SbScS2Te (Cm)

This crystal was built from SbGaSe2Te (Cm; itself made from Sb2Se2Te by substitution) by replacing Ga by Sc, then replacing Se by S.

Our DFT code relaxed the cell in r2SCAN+D3(BJ), with our DFT code's soft PAW datasets, plane waves to 500 eV, Gaussian smearing of 0.02 eV. A copy was also relaxed with the hybrid HSE06+D3(BJ) (our DFT code) and rVV10 (our DFT code).

Computing times, on virtual CPUs of a shared AMD EPYC server
Method | k-points | One run
r2SCAN+D3(BJ) (our DFT code) | 6×4×6 | 2.3 min on 1 CPU
rVV10 (our DFT code) | 6×4×6 | 85 s on 1 CPU
r2SCAN+D3(BJ)-ATM (our DFT code) | 6×4×6 | 68 s on 1 CPU
PBE0 (VASP) | 4×2×4 | not given
HSE06+D3(BJ) (our DFT code) | 4×2×4 | 73 s on 2 CPUs
One run is the wall time to compute the 10-atom cell from scratch, at fixed geometry with those k-points, plus any analysis of its bands, orbitals and charges, which differs between methods. Semilocal runs correct the energies, forces and stresses of HSE06+D3(BJ) (our DFT code) for a coarse k-mesh, and a single run's time leaves them out.

Spin-orbit coupling is left out of the properties listed below, though the crystal holds Sb and Te. The formation energy's elemental references include the S8 molecule. HSE06+D3(BJ) (our DFT code): In tests on layered crystals, this functional made a layer's own lattice about 1% too small, and put the layers about 3% too close. The HSE06+D3(BJ) k-mesh is coarse, which can put its gap about 0.05 eV off.

data_SbScS2Te
_symmetry_space_group_name_H-M 'Cm'
_symmetry_Int_Tables_number 8
_cell_length_a 18.975
_cell_length_b 3.864
_cell_length_c 7.083
_cell_angle_alpha 90
_cell_angle_beta 95.03
_cell_angle_gamma 90
loop_
_atom_site_label
_atom_site_fract_x
_atom_site_fract_y
_atom_site_fract_z
Sc1 0.9181 0 0.2941
Sc2 0.5808 0 0.2095
S1 0.0092 0 0.0473
S2 0.3489 0 0.1043
S3 0.4933 0 0.4539
S4 0.8488 0 0.6181
Sb1 0.4128 0 0.8052
Sb2 0.1063 0 0.7006
Te1 0.1825 0 0.3823
Te2 0.6868 0 0.9137

Property | r2SCAN+D3(BJ) | HSE06+D3(BJ) | rVV10
Band gap (eV) | 0.92 | 1.28 | 0.59
Formation energy (eV/atom) | −1.145 | −1.168 | −1.035
Volume per atom (Å³) | 25.87 | 24.28 | 26.55
Harmonic-mean electron mass (m_e) | n/a | n/a | 0.815

In r2SCAN+D3(BJ) the valence edge is mainly Te p; the conduction edge is mainly Sc d and Sb p. PBE0 typically makes a semiconductor's gap 0.5 eV too wide. The hybrid PBE0 in the program VASP disagrees on the band gap, giving 1.99 eV. AK13 in the program VASP disagrees on the harmonic-mean electron mass, giving 1.165 m_e.

At 0 K, r2SCAN+D3(BJ) finds no imaginary vibration at the zone centre.